Crystal record: Cs5RbO6 (Imm2)

Cs5RbO6 was modelled from CsO (Immm) by replacing 16.7% of the Cs by Rb in an ordered pattern.

Method
We optimised the atoms and lattice with plane-wave PBEsol in VASP, keeping the symmetry. We then ran the hybrid HSE06@PBE (GPAW) on the result. For comparison we relaxed it with PBE+D3(BJ) (our DFT code).

Computing times, on virtual CPUs of a shared Intel Xeon (Granite Rapids) server
Method | k-points | One run
PBEsol (VASP) | 4×4×4 | not given
PBE+D3(BJ) (our DFT code) | 4×4×4 | 42 s on 1 CPU
HSE06@PBE (GPAW) | 3×3×3 | not given
One run is the wall time to compute the 12-atom cell from scratch, at fixed geometry with those k-points, plus any analysis of its bands, orbitals and charges, which differs between methods.

The HSE06@PBE k-mesh misses a band edge, which was reached by a step of 0.14 eV along the PBEsol bands. In PBEsol, the conduction edge lies off the points of symmetry and was only roughly located, which at times puts the electron mass 10% or more off.

Structure
The crystal is orthorhombic (Imm2). Its primitive cell in fractional coordinates:
a, b, c = 6.301, 7.381, 8.035 Å; α, β, γ = 117.34°, 66.91°, 90°
O 0.3813 0.0026 0
O 0.7183 0.658 0.3261
O 0.0444 0.3319 0.6739
O 0.6187 0.0026 0
O 0.9556 0.658 0.3261
O 0.2817 0.3319 0.6739
Rb 0 0.2664 0
Cs 0.3333 0.9196 0.3333
Cs 0.6667 0.5862 0.6667
Cs 0 0.7525 0
Cs 0.332 0.4132 0.3361
Cs 0.668 0.0771 0.6639

Properties
Band gap (eV): PBEsol gives 1.72, HSE06@PBE gives 3.41, PBE+D3(BJ) gives 1.76
Formation energy (eV/atom): PBEsol gives −1.120, PBE+D3(BJ) gives −1.104
Volume per atom (Å³): PBEsol gives 24.82, PBE+D3(BJ) gives 25.76
Mean static permittivity: PBEsol gives 7.5
Harmonic-mean electron mass (m_e): PBEsol gives 0.574, PBE+D3(BJ) gives 0.597
Harmonic-mean hole mass (m_e): PBEsol gives 1.67, PBE+D3(BJ) gives 1.84

In PBEsol the gap is indirect; the valence edge is mainly O p.

Stability
At 0 K, PBEsol finds almost no stiffness against one strain. Its PBEsol energy of mixing from CsO and RbO in the Immm structure is +3 meV/atom.